Relaxed structures: Pd2GeSi

Films of Pd2GeSi with (100) faces were cut to different thicknesses. Each has the bulk's composition, and bare surfaces. Indices refer to the conventional cell of the ordered crystal (Pmn21). The in-plane lattice was held at the bulk's, and all atoms relaxed.

The (100) surface of Pd2GeSi (Pmn21), 3.4 Å film, relaxed in PBE (Quantum ESPRESSO):
8
Lattice="5.8281 0 0 0 6.2762 0 0 0 14.7245" pbc="T T F"
Ge 3.342 6.274 5.925
Si 5.546 0.001 6.766
Pd 1.551 1.39 6.959
Pd 1.551 4.888 6.965
Pd 4.277 1.75 7.759
Pd 4.277 4.528 7.765
Si 0.282 3.139 7.959
Ge 2.486 3.136 8.8
